Hf3ZrNi4Ge4 (Pm)

Hf3ZrNi4Ge4 was modelled from HfNiGe (Pnma) by replacing 25% of the Hf by Zr in an ordered pattern.

How was it computed?
We optimised the atoms and lattice with plane-wave r2SCAN in VASP, keeping the symmetry. For comparison we relaxed it with PBEsol (VASP) and the machine-learned potential PET-OMat-S.

Computing times, on virtual CPUs of a shared Intel Xeon server
Method | k-points | One run
r2SCAN (VASP) | 5×8×4 | 5.4 min on 16 CPUs
PBEsol (VASP) | 5×8×4 | 3.1 min on 8 CPUs
PET-OMat-S | n/a | under 1 s on 1 CPU
One run is the wall time to compute the 12-atom cell from scratch, at fixed geometry with those k-points, plus any analysis of its bands, orbitals and charges, which differs between methods.

The properties listed below are for a state with no moment on Ni. The density of states is a broadened average over interpolated bands, and can be 20% or more from the value at the Fermi level itself.

Where are the atoms?
The crystal is monoclinic (Pm). Its primitive cell in extended XYZ format, in Å:
12
Lattice="6.5004 0 0.0066 0 3.8539 0 0.0074 0 7.2757" pbc="T T T"
Ni 4.165 0.963 0.473
Ni 2.342 2.89 6.836
Ni 5.606 2.89 4.093
Ni 0.903 0.963 3.178
Ge 4.978 0.963 2.803
Ge 1.519 2.89 4.466
Ge 4.789 2.89 6.456
Ge 1.724 0.963 0.832
Zr 3.373 0.963 5.028
Hf 3.136 2.89 2.245
Hf 6.388 2.89 1.393
Hf 0.123 0.963 5.891

What does the calculation predict?
Formation energy (eV/atom): r2SCAN gives −0.794, PBEsol gives −0.826, PET-OMat-S gives −0.741
Volume per atom (Å³): r2SCAN gives 15.19, PBEsol gives 14.97, PET-OMat-S gives 15.45
Bulk modulus (GPa): PET-OMat-S gives 152
Density of states within 0.4 eV of E_F (states/eV per atom): r2SCAN gives 0.37, PBEsol gives 0.42

It has no band gap in r2SCAN, and the states at the Fermi level are mainly Ni d and Hf d.

What is known of its stability?
At 0 K, PET-OMat-S finds no imaginary vibration at the zone centre.